Relaxed structures: Mg4Sn3

Films of Mg4Sn3 were cut with (001) or (110) faces. Each has the bulk's composition, and bare surfaces. Indices refer to the conventional cell of the ordered crystal (Immm). On the cubic axes of the simpler crystal in which Mg and Sn aren't told apart, (001) is of the type {110} and (110) is of the type {111}. The in-plane lattice was held at the bulk's, and all atoms relaxed.

The (001) surface of Mg4Sn3 (Immm), 11.3 Å film, relaxed in r2SCAN:
7
Lattice="4.3309 0 0 0 3.2961 0 0 0 22.6406" pbc="T T F"
Mg 0 0 6.552
Sn 2.165 1.648 7.945
Mg 0 0 9.699
Sn 2.165 1.648 11.32
Mg 0 0 12.942
Sn 2.165 1.648 14.696
Mg 0 0 16.088

The (001) surface of Mg4Sn3 (Immm), 11.3 Å film, relaxed in PBEsol:
7
Lattice="4.3366 0 0 0 3.2863 0 0 0 22.6406" pbc="T T F"
Mg 0 0 6.571
Sn 2.168 1.643 8.001
Mg 0 0 9.709
Sn 2.168 1.643 11.32
Mg 0 0 12.931
Sn 2.168 1.643 14.64
Mg 0 0 16.07

The (110) surface of Mg4Sn3 (Immm), 7.9 Å film, relaxed in r2SCAN:
21
Lattice="5.4425 0 0 -2.7213 11.4012 0 0 0 18.2391" pbc="T T F"
Sn 1.987 0 6.485
Sn 1.999 3.437 6.45
Mg -0.722 4.858 6.504
Mg 1.999 6.543 6.504
Sn -0.722 7.964 6.45
Mg 4.679 1.643 6.593
Mg 1.958 9.758 6.593
Sn 3.971 0 9.12
Mg 1.25 1.657 9.12
Sn 3.971 3.455 9.12
Mg 1.25 4.833 9.12
Mg -1.471 6.568 9.12
Sn 1.25 7.946 9.12
Mg -1.471 9.744 9.12
Mg 3.264 1.643 11.646
Mg 0.542 9.758 11.646
Mg 3.222 4.858 11.735
Mg 0.501 6.543 11.735
Sn 0.513 0 11.754
Sn 0.501 3.437 11.789
Sn 3.222 7.964 11.789

The (110) surface of Mg4Sn3 (Immm), 7.9 Å film, relaxed in PBEsol:
21
Lattice="5.4411 0 0 -2.7206 11.3156 0 0 0 18.2391" pbc="T T F"
Sn 1.99 0 6.505
Mg 4.684 1.613 6.546
Sn 1.98 3.367 6.483
Mg -0.735 4.816 6.5
Mg 1.985 6.5 6.5
Sn -0.74 7.948 6.483
Mg 1.963 9.703 6.546
Sn 3.97 0 9.12
Mg 1.25 1.635 9.12
Sn 3.97 3.369 9.12
Mg 1.25 4.81 9.12
Mg -1.471 6.506 9.12
Sn 1.25 7.947 9.12
Mg -1.471 9.681 9.12
Sn 0.509 0 11.734
Mg 3.256 1.613 11.693
Mg 3.235 4.816 11.739
Mg 0.514 6.5 11.739
Mg 0.536 9.703 11.693
Sn 0.519 3.367 11.757
Sn 3.24 7.948 11.757
